Crystal record: Be4SO3 (Amm2)

Be4SO3 was built from BeO (P42/mnm) by replacing 25% of the O by S in an ordered pattern.

HSE06: hybrid DFT (our DFT code), gave the structure
r2SCAN: meta-GGA DFT (our DFT code), relaxed for itself
MACE-MPA-0: machine-learned potential, relaxed for itself
r2SCAN+rVV10: meta-GGA DFT (our DFT code), relaxed for itself

Computing times, on virtual CPUs of a shared AMD EPYC server
Method | k-points | One run
HSE06 (our DFT code) | 6×6×10 | 58 s on 2 CPUs
r2SCAN (our DFT code) | 6×6×10 | 28 s on 1 CPU
r2SCAN+rVV10 (our DFT code) | 6×6×10 | 18 s on 1 CPU
M08-HX (VASP) | 3×3×6 | not given
HSE06+BSE (VASP) | 6×6×10 | not given
MACE-MPA-0 | n/a | under 1 s on 1 CPU
One run is the wall time to compute the 8-atom cell from scratch, at fixed geometry with those k-points, plus any analysis of its bands, orbitals and charges, which differs between methods. The time of a method with +BSE in its name includes its semilocal bands and screening, but not the run whose gap it borrows.

The crystal is orthorhombic (Amm2). Its primitive cell in POSCAR format:
Be4SO3
1.0
4.9501 -0.2322 0
-0.2322 4.9501 0
0 0 2.8869
Be S O
4 1 3
Direct
0.1653 0.2164 0
0.7836 0.8347 0
0.3681 0.6319 0.5
0.6771 0.3229 0.5
0.1937 0.8063 0
0.8033 0.1967 0
0.6896 0.6808 0.5
0.3192 0.3104 0.5

At 0 K, HSE06 finds no imaginary vibration at the zone centre. Its HSE06 energy of mixing from BeO and BeS in the P42/mnm structure is +261 meV/atom.

Property | Method and value
Band gap (eV) | HSE06 gives 4.17, r2SCAN gives 3.52, r2SCAN+rVV10 gives 3.49
Volume per atom (Å³) | HSE06 gives 8.82, r2SCAN gives 8.89, MACE-MPA-0 gives 8.88, r2SCAN+rVV10 gives 8.84
Bulk modulus (GPa) | MACE-MPA-0 gives 152
Harmonic-mean electron mass (m_e) | r2SCAN gives 0.499, r2SCAN+rVV10 gives 0.497
Harmonic-mean hole mass (m_e) | r2SCAN gives 0.50, r2SCAN+rVV10 gives 0.50
Shear modulus (GPa) | MACE-MPA-0 gives 89
Debye temperature from elasticity (K) | MACE-MPA-0 gives 916

In HSE06 the gap is direct. M08-HX typically makes a semiconductor's gap 2.1 eV too wide. The hybrid M08-HX in the program VASP disagrees on the band gap, giving 6.64 eV. Excitons were added by the Bethe-Salpeter equation (HSE06+BSE, in VASP), on r2SCAN bands moved rigidly to the gap of HSE06. The equation's k-mesh and limited bands can put its refractive index 5% off, or 10% near the absorption edge. HSE06's gap is often 1 to 3 eV too narrow in a wide-gap crystal, and about 1 eV in a thin film, which puts the excitons too low by as much, and an index up to 15% too high. In HSE06+BSE, the mean refractive index at 589 nm is 2.02.